Crystal record: SnPF (P3m1)

This crystal was derived from SnAsF (P3m1; itself made from SnS2 by substitution) by replacing As by P.

The geometry is from PBE+D3(BJ) (VASP, 520 eV cutoff) under symmetry constraints. Single-point runs followed with LDA (GPAW).

Computing times, on virtual CPUs of a shared server
Method | k-points | One run
PBE+D3(BJ) (VASP) | 11×11×8 | not given
LDA (GPAW) | 11×11×8 | 2 min on 2 CPUs
One run is the wall time to compute the 3-atom cell from scratch, at fixed geometry with those k-points, plus any analysis of its bands, orbitals and charges, which differs between methods.

A machine-learned potential finds that this structure, once disturbed, distorts and gains at least 155 meV per atom. The formation energy's elemental references include orthorhombic P.

The crystal is trigonal (P3m1). Its primitive cell in POSCAR format:
SnPF
1.0
3.8378 0 0
-1.9189 3.3236 0
0 0 4.7647
F P Sn
1 1 1
Direct
0.6667 0.3333 0.7418
0.3333 0.6667 0.2489
0 0 0.0092

Sn has 3 F at 2.56 and 3 P at 2.49 Å.

Property | PBE+D3(BJ) | LDA
Band gap (eV) | 0.51 | 0.39
Formation energy (eV/atom) | −0.691 | n/a
Volume per atom (Å³) | 20.26 | n/a
Harmonic-mean electron mass (m_e) | 0.557 | n/a
Harmonic-mean hole mass (m_e) | 0.31 | n/a

In PBE+D3(BJ) the gap is indirect; the valence edge is mainly P p and Sn p; the conduction edge is mainly Sn s and F p. Local-orbital optB88-vdW in the program CP2K has no result, as it failed a test of convergence.